Relaxed structures: Pb2Sn2S3Se

In Pb2Sn2S3Se, every Sn atom was replaced by Ge or Cd. Each began in the structure of Pb2Sn2S3Se, and the atoms and the lattice relaxed within its symmetry.

Pb2Sn2S3Se (R-3m), relaxed in LDA (CP2K):
{"group": "R-3m", "cell": {"a": 4.104, "c": 40.181}, "sites": [["Pb", "6c", 0, 0, 0.125], ["S", "3b", 0, 0, 0.5], ["S", "6c", 0, 0, 0.2504], ["Se", "3a", 0, 0, 0], ["Sn", "6c", 0, 0, 0.3766]]}

Pb2Ge2S3Se (R-3m), unstable to distortion according to a learned potential, relaxed in PBEsol (our DFT code):
{"group": "R-3m", "cell": {"a": 3.998, "c": 39.655}, "sites": [["Ge", "6c", 0, 0, 0.3732], ["Pb", "6c", 0, 0, 0.1216], ["S", "3b", 0, 0, 0.5], ["S", "6c", 0, 0, 0.2572], ["Se", "3a", 0, 0, 0]]}

Pb2Ge2S3Se (R-3m), unstable to distortion according to a learned potential, relaxed in LDA (CP2K):
{"group": "R-3m", "cell": {"a": 3.953, "c": 39.138}, "sites": [["Ge", "6c", 0, 0, 0.3735], ["Pb", "6c", 0, 0, 0.122], ["S", "3b", 0, 0, 0.5], ["S", "6c", 0, 0, 0.2566], ["Se", "3a", 0, 0, 0]]}

Pb2Cd2S3Se (R-3m), relaxed in PBEsol (our DFT code):
{"group": "R-3m", "cell": {"a": 4.033, "c": 39.483}, "sites": [["Cd", "6c", 0, 0, 0.3738], ["Pb", "6c", 0, 0, 0.1219], ["S", "3b", 0, 0, 0.5], ["S", "6c", 0, 0, 0.2566], ["Se", "3a", 0, 0, 0]]}

Pb2Cd2S3Se (R-3m), relaxed in LDA (CP2K):
{"group": "R-3m", "cell": {"a": 4.001, "c": 38.972}, "sites": [["Cd", "6c", 0, 0, 0.3741], ["Pb", "6c", 0, 0, 0.1224], ["S", "3b", 0, 0, 0.5], ["S", "6c", 0, 0, 0.2556], ["Se", "3a", 0, 0, 0]]}

Pb2Ge2S3Se (R-3m), held on the lattice of Pb2Sn2S3Se, relaxed in r2SCAN (our DFT code):
{"group": "R-3m", "cell": {"a": 4.204, "c": 41.202}, "sites": [["Ge", "6c", 0, 0, 0.3734], ["Pb", "6c", 0, 0, 0.122], ["S", "3b", 0, 0, 0.5], ["S", "6c", 0, 0, 0.2561], ["Se", "3a", 0, 0, 0]]}

Pb2Ge2S3Se (R-3m), held on the lattice of Pb2Sn2S3Se, relaxed in PBEsol (our DFT code):
{"group": "R-3m", "cell": {"a": 4.152, "c": 40.704}, "sites": [["Ge", "6c", 0, 0, 0.3734], ["Pb", "6c", 0, 0, 0.1219], ["S", "3b", 0, 0, 0.5], ["S", "6c", 0, 0, 0.2565], ["Se", "3a", 0, 0, 0]]}

Pb2Ge2S3Se (R-3m), held on the lattice of Pb2Sn2S3Se, relaxed in LDA (CP2K):
{"group": "R-3m", "cell": {"a": 4.103, "c": 40.198}, "sites": [["Ge", "6c", 0, 0, 0.3738], ["Pb", "6c", 0, 0, 0.1223], ["S", "3b", 0, 0, 0.5], ["S", "6c", 0, 0, 0.2559], ["Se", "3a", 0, 0, 0]]}
